Relaxed structures: Ga4SiC4

Biaxial strain was applied to Ga4SiC4 in the (0001) plane. Positive strain is tensile. The atoms and the rest of the lattice relaxed, so that the only stress is the imposed one.

Ga4SiC4 (P63mc), relaxed in HSE06 (VASP):
{"group": "P6_3mc", "cell": {"a": 3.298, "c": 22.657}, "sites": [["C", "2a", 0, 0, 0.103], ["C", "2a", 0, 0, 0.3447], ["C", "2b", "1/3", "2/3", 0.2118], ["C", "2b", "1/3", "2/3", 0.9776], ["Ga", "2a", 0, 0, 0.4927], ["Ga", "2b", "1/3", "2/3", 0.0867], ["Ga", "2b", "1/3", "2/3", 0.2993], ["Ga", "2b", "1/3", "2/3", 0.8903], ["Si", "2a", 0, 0, 0.186]]}

Ga4SiC4 (P63mc), -0.75% biaxial strain in the (0001) plane, relaxed in HSE06 (VASP):
{"group": "P6_3mc", "cell": {"a": 3.275, "c": 22.733}, "sites": [["C", "2a", 0, 0, 0.1033], ["C", "2a", 0, 0, 0.3446], ["C", "2b", "1/3", "2/3", 0.212], ["C", "2b", "1/3", "2/3", 0.9772], ["Ga", "2a", 0, 0, 0.4926], ["Ga", "2b", "1/3", "2/3", 0.0867], ["Ga", "2b", "1/3", "2/3", 0.2992], ["Ga", "2b", "1/3", "2/3", 0.8902], ["Si", "2a", 0, 0, 0.1861]]}

Ga4SiC4 (P63mc), -0.75% biaxial strain in the (0001) plane, relaxed in PBEsol (VASP):
{"group": "P6_3mc", "cell": {"a": 3.272, "c": 22.674}, "sites": [["C", "2a", 0, 0, 0.1029], ["C", "2a", 0, 0, 0.3448], ["C", "2b", "1/3", "2/3", 0.212], ["C", "2b", "1/3", "2/3", 0.9775], ["Ga", "2a", 0, 0, 0.4929], ["Ga", "2b", "1/3", "2/3", 0.0859], ["Ga", "2b", "1/3", "2/3", 0.2994], ["Ga", "2b", "1/3", "2/3", 0.8904], ["Si", "2a", 0, 0, 0.1862]]}

Ga4SiC4 (P63mc), -0.75% biaxial strain in the (0001) plane, relaxed in r2SCAN (VASP):
{"group": "P6_3mc", "cell": {"a": 3.279, "c": 22.76}, "sites": [["C", "2a", 0, 0, 0.1034], ["C", "2a", 0, 0, 0.3447], ["C", "2b", "1/3", "2/3", 0.212], ["C", "2b", "1/3", "2/3", 0.9772], ["Ga", "2a", 0, 0, 0.4927], ["Ga", "2b", "1/3", "2/3", 0.0863], ["Ga", "2b", "1/3", "2/3", 0.2993], ["Ga", "2b", "1/3", "2/3", 0.8902], ["Si", "2a", 0, 0, 0.1862]]}

Ga4SiC4 (P63mc), +0.75% biaxial strain in the (0001) plane, relaxed in HSE06 (VASP):
{"group": "P6_3mc", "cell": {"a": 3.324, "c": 22.606}, "sites": [["C", "2a", 0, 0, 0.1026], ["C", "2a", 0, 0, 0.3448], ["C", "2b", "1/3", "2/3", 0.2117], ["C", "2b", "1/3", "2/3", 0.9779], ["Ga", "2a", 0, 0, 0.4927], ["Ga", "2b", "1/3", "2/3", 0.0865], ["Ga", "2b", "1/3", "2/3", 0.2995], ["Ga", "2b", "1/3", "2/3", 0.8904], ["Si", "2a", 0, 0, 0.1859]]}

Ga4SiC4 (P63mc), +0.75% biaxial strain in the (0001) plane, relaxed in PBEsol (VASP):
{"group": "P6_3mc", "cell": {"a": 3.322, "c": 22.551}, "sites": [["C", "2a", 0, 0, 0.1023], ["C", "2a", 0, 0, 0.345], ["C", "2b", "1/3", "2/3", 0.2117], ["C", "2b", "1/3", "2/3", 0.9781], ["Ga", "2a", 0, 0, 0.493], ["Ga", "2b", "1/3", "2/3", 0.0858], ["Ga", "2b", "1/3", "2/3", 0.2996], ["Ga", "2b", "1/3", "2/3", 0.8905], ["Si", "2a", 0, 0, 0.186]]}

Ga4SiC4 (P63mc), +0.75% biaxial strain in the (0001) plane, relaxed in r2SCAN (VASP):
{"group": "P6_3mc", "cell": {"a": 3.328, "c": 22.632}, "sites": [["C", "2a", 0, 0, 0.1027], ["C", "2a", 0, 0, 0.345], ["C", "2b", "1/3", "2/3", 0.2118], ["C", "2b", "1/3", "2/3", 0.978], ["Ga", "2a", 0, 0, 0.4928], ["Ga", "2b", "1/3", "2/3", 0.086], ["Ga", "2b", "1/3", "2/3", 0.2996], ["Ga", "2b", "1/3", "2/3", 0.8903], ["Si", "2a", 0, 0, 0.186]]}

Ga4SiC4 (P63mc), +1.5% biaxial strain in the (0001) plane, relaxed in HSE06 (VASP):
{"group": "P6_3mc", "cell": {"a": 3.349, "c": 22.544}, "sites": [["C", "2a", 0, 0, 0.1023], ["C", "2a", 0, 0, 0.3449], ["C", "2b", "1/3", "2/3", 0.2116], ["C", "2b", "1/3", "2/3", 0.9782], ["Ga", "2a", 0, 0, 0.4928], ["Ga", "2b", "1/3", "2/3", 0.0863], ["Ga", "2b", "1/3", "2/3", 0.2996], ["Ga", "2b", "1/3", "2/3", 0.8904], ["Si", "2a", 0, 0, 0.1858]]}

Ga4SiC4 (P63mc), +1.5% biaxial strain in the (0001) plane, relaxed in PBEsol (VASP):
{"group": "P6_3mc", "cell": {"a": 3.346, "c": 22.492}, "sites": [["C", "2a", 0, 0, 0.102], ["C", "2a", 0, 0, 0.3451], ["C", "2b", "1/3", "2/3", 0.2116], ["C", "2b", "1/3", "2/3", 0.9784], ["Ga", "2a", 0, 0, 0.493], ["Ga", "2b", "1/3", "2/3", 0.0857], ["Ga", "2b", "1/3", "2/3", 0.2998], ["Ga", "2b", "1/3", "2/3", 0.8905], ["Si", "2a", 0, 0, 0.186]]}

Ga4SiC4 (P63mc), +1.5% biaxial strain in the (0001) plane, relaxed in r2SCAN (VASP):
{"group": "P6_3mc", "cell": {"a": 3.353, "c": 22.572}, "sites": [["C", "2a", 0, 0, 0.1024], ["C", "2a", 0, 0, 0.3451], ["C", "2b", "1/3", "2/3", 0.2116], ["C", "2b", "1/3", "2/3", 0.9783], ["Ga", "2a", 0, 0, 0.4929], ["Ga", "2b", "1/3", "2/3", 0.0858], ["Ga", "2b", "1/3", "2/3", 0.2997], ["Ga", "2b", "1/3", "2/3", 0.8904], ["Si", "2a", 0, 0, 0.1858]]}

Ga4SiC4 (P63mc), +1.5% biaxial strain in the (0001) plane, other dimensions held, relaxed in HSE06 (VASP):
{"group": "P6_3mc", "cell": {"a": 3.349, "c": 22.669}, "sites": [["C", "2a", 0, 0, 0.1027], ["C", "2a", 0, 0, 0.3448], ["C", "2b", "1/3", "2/3", 0.2117], ["C", "2b", "1/3", "2/3", 0.9779], ["Ga", "2a", 0, 0, 0.4925], ["Ga", "2b", "1/3", "2/3", 0.0867], ["Ga", "2b", "1/3", "2/3", 0.2995], ["Ga", "2b", "1/3", "2/3", 0.8903], ["Si", "2a", 0, 0, 0.1859]]}

Ga4SiC4 (P63mc), +1.5% biaxial strain in the (0001) plane, other dimensions held, relaxed in PBEsol (VASP):
{"group": "P6_3mc", "cell": {"a": 3.346, "c": 22.612}, "sites": [["C", "2a", 0, 0, 0.1023], ["C", "2a", 0, 0, 0.345], ["C", "2b", "1/3", "2/3", 0.2117], ["C", "2b", "1/3", "2/3", 0.9782], ["Ga", "2a", 0, 0, 0.4927], ["Ga", "2b", "1/3", "2/3", 0.086], ["Ga", "2b", "1/3", "2/3", 0.2997], ["Ga", "2b", "1/3", "2/3", 0.8904], ["Si", "2a", 0, 0, 0.186]]}

Ga4SiC4 (P63mc), +1.5% biaxial strain in the (0001) plane, other dimensions held, relaxed in r2SCAN (VASP):
{"group": "P6_3mc", "cell": {"a": 3.353, "c": 22.695}, "sites": [["C", "2a", 0, 0, 0.1027], ["C", "2a", 0, 0, 0.345], ["C", "2b", "1/3", "2/3", 0.2118], ["C", "2b", "1/3", "2/3", 0.978], ["Ga", "2a", 0, 0, 0.4924], ["Ga", "2b", "1/3", "2/3", 0.0862], ["Ga", "2b", "1/3", "2/3", 0.2996], ["Ga", "2b", "1/3", "2/3", 0.8902], ["Si", "2a", 0, 0, 0.186]]}
